Trigonal La2Pd6Sn from first principles

The starting structure is a calculated one from the Alexandria database (agm003506452).

How was it computed?
r2SCAN: meta-GGA DFT (our DFT code), gave the structure
HSE06: hybrid DFT (our DFT code), at the r2SCAN geometry
PBEsol: plane-wave DFT (our DFT code), relaxed for itself
PET-OMAD-S: machine-learned potential, relaxed for itself

Computing times, on virtual CPUs of a shared AMD EPYC server
Method | k-points | One run
r2SCAN (our DFT code) | 7×7×5 | 47 s on 1 CPU
r2SCAN (VASP) | 7×7×5 | not given
PBEsol (our DFT code) | 7×7×5 | 31 s on 1 CPU
mBEEF (VASP) | 7×7×5 | not given
r2SCAN+D3(BJ)-ATM (our DFT code) | 7×7×5 | 41 s on 1 CPU
HSE06 (our DFT code) | 7×7×5 | 63 s on 8 CPUs
PET-OMAD-S | n/a | under 1 s on 1 CPU
One run is the wall time to compute the 9-atom cell from scratch, at fixed geometry with those k-points, plus any analysis of its bands, orbitals and charges, which differs between methods.

HSE06 tends to make a metal's bands too wide and its moments too large, so a GGA is often nearer to measurement. The density of states is a broadened average over interpolated bands, and can be 20% or more from the value at the Fermi level itself.

Where are the atoms?
The crystal is trigonal (P-3m1). Its primitive cell in fractional coordinates:
a, b, c = 5.802, 5.802, 6.18 Å; α, β, γ = 90°, 90°, 120°
Pd 0.174 0.826 0.6785
Pd 0.826 0.174 0.3215
Pd 0.174 0.3479 0.6785
Pd 0.826 0.6521 0.3215
Pd 0.6521 0.826 0.6785
Pd 0.3479 0.174 0.3215
Sn 0 0 0
La 0.3333 0.6667 0.1953
La 0.6667 0.3333 0.8047

What does the calculation predict?
Property | r2SCAN | HSE06 | PBEsol | PET-OMAD-S
Formation energy (eV/atom) | −0.798 | n/a | −0.753 | −0.747
Volume per atom (Å³) | 20.02 | n/a | 19.42 | 19.51
Bulk modulus (GPa) | n/a | n/a | 117 | 108
Density of states at E_F (states/eV per atom) | 0.57 | 0.49 | 0.54 | n/a
Shear modulus (GPa) | n/a | n/a | 26 | 27
Debye temperature from elasticity (K) | n/a | n/a | 204 | 208
Highest phonon at Γ (cm⁻¹) | n/a | n/a | 236 | 225

It has no band gap in r2SCAN. It has none in HSE06 either.

What is known of its stability?
At 0 K, PBEsol finds no imaginary vibration at the zone centre.